Relaxed structures: GaSn11

Biaxial strain was applied to GaSn11 in the (001) plane. Positive strain is tensile. Indices refer to the conventional cell of the ordered crystal (Cm). The atoms and the rest of the lattice relaxed, so that the only stress is the imposed one.

GaSn11 (Cm), -0.8% biaxial strain in the (001) plane, relaxed in PBEsol (VASP):
{"group": "Cm", "cell": {"a": 18.043, "b": 5.56, "c": 6.279, "beta": 99.41}, "sites": [["Ga", "2a", 0.4999, 0, 0.6451], ["Sn", "2a", 0.0003, 0.5, 0.1608], ["Sn", "2a", 0.0046, 0, 0.4669], ["Sn", "2a", 0.1561, 0.5, 0.7864], ["Sn", "2a", 0.1637, 0, 0.0067], ["Sn", "2a", 0.1682, 0.5, 0.2927], ["Sn", "2a", 0.1733, 0, 0.5097], ["Sn", "2a", 0.326, 0.5, 0.8364], ["Sn", "2a", 0.3323, 0, 0.124], ["Sn", "2a", 0.3369, 0.5, 0.3403], ["Sn", "2a", 0.3435, 0, 0.6317], ["Sn", "2a", 0.4952, 0.5, 0.9493]]}

GaSn11 (Cm), -1.6% biaxial strain in the (001) plane, relaxed in PBEsol (VASP):
{"group": "Cm", "cell": {"a": 17.898, "b": 5.515, "c": 6.331, "beta": 99.28}, "sites": [["Ga", "2a", 0.5, 0, 0.6382], ["Sn", "2a", 0.0005, 0.5, 0.1577], ["Sn", "2a", 0.0044, 0, 0.4692], ["Sn", "2a", 0.1559, 0.5, 0.7892], ["Sn", "2a", 0.164, 0, 0.0083], ["Sn", "2a", 0.168, 0.5, 0.2958], ["Sn", "2a", 0.1733, 0, 0.5103], ["Sn", "2a", 0.3259, 0.5, 0.8358], ["Sn", "2a", 0.3325, 0, 0.1246], ["Sn", "2a", 0.3367, 0.5, 0.3383], ["Sn", "2a", 0.3436, 0, 0.6334], ["Sn", "2a", 0.4952, 0.5, 0.9494]]}

GaSn11 (Cm), -2.4% biaxial strain in the (001) plane, relaxed in PBEsol (VASP):
{"group": "Cm", "cell": {"a": 17.752, "b": 5.471, "c": 6.385, "beta": 99.07}, "sites": [["Ga", "2a", 0.0001, 0.5, 0.6325], ["Sn", "2a", 0.0007, 0.5, 0.1558], ["Sn", "2a", 0.0042, 0, 0.4715], ["Sn", "2a", 0.1556, 0.5, 0.792], ["Sn", "2a", 0.1642, 0, 0.0095], ["Sn", "2a", 0.168, 0.5, 0.2986], ["Sn", "2a", 0.1733, 0, 0.5114], ["Sn", "2a", 0.3256, 0.5, 0.8343], ["Sn", "2a", 0.3326, 0, 0.1247], ["Sn", "2a", 0.3366, 0.5, 0.3358], ["Sn", "2a", 0.3438, 0, 0.6345], ["Sn", "2a", 0.4952, 0.5, 0.9494]]}

GaSn11 (Cm), -2.4% biaxial strain in the (001) plane, other dimensions held, relaxed in PBEsol (VASP):
{"group": "Cm", "cell": {"a": 17.752, "b": 5.471, "c": 6.234, "beta": 99.44}, "sites": [["Ga", "2a", 0, 0.5, 0.3542], ["Sn", "2a", 0.0049, 0, 0.0541], ["Sn", "2a", 0.1564, 0.5, 0.3693], ["Sn", "2a", 0.1632, 0, 0.6583], ["Sn", "2a", 0.1677, 0.5, 0.8774], ["Sn", "2a", 0.1742, 0, 0.1617], ["Sn", "2a", 0.3265, 0.5, 0.4879], ["Sn", "2a", 0.3319, 0, 0.7075], ["Sn", "2a", 0.3362, 0.5, 0.9908], ["Sn", "2a", 0.3439, 0, 0.2141], ["Sn", "2a", 0.4953, 0.5, 0.5355], ["Sn", "2a", 0.4996, 0, 0.8392]]}
